Relaxed structures: Ru2Ni

The amount of Ag in Ru2Ni was varied, by putting it in place of one Ni atom in cells of 27 and 12 atoms. In each cell the atoms and the lattice relaxed.

Ag substituting for Ni in Ru2Ni (P-3m1), 11.1% Ag, relaxed in PBEsol (VASP):
{"group": "R-3m", "cell": {"a": 7.911, "c": 19.096}, "sites": [["Ag", "3a", 0, 0, 0], ["Ni", "6c", 0, 0, 0.3339], ["Ni", "18f", 0, 0.3402, 0], ["Ru", "18h", 0.108, 0.554, 0.5527], ["Ru", "18h", 0.1103, 0.5551, 0.2221], ["Ru", "18h", 0.1108, 0.5554, 0.8896]]}

Ag substituting for Ni in Ru2Ni (P-3m1), 25% Ag, relaxed in PBEsol (VASP):
{"group": "P-3m1", "cell": {"a": 5.301, "c": 6.429}, "sites": [["Ag", "1b", 0, 0, 0.5], ["Ni", "3f", 0, 0.5, 0.5], ["Ru", "2d", "1/3", "2/3", 0.1695], ["Ru", "6i", 0.1708, 0.3417, 0.842]]}
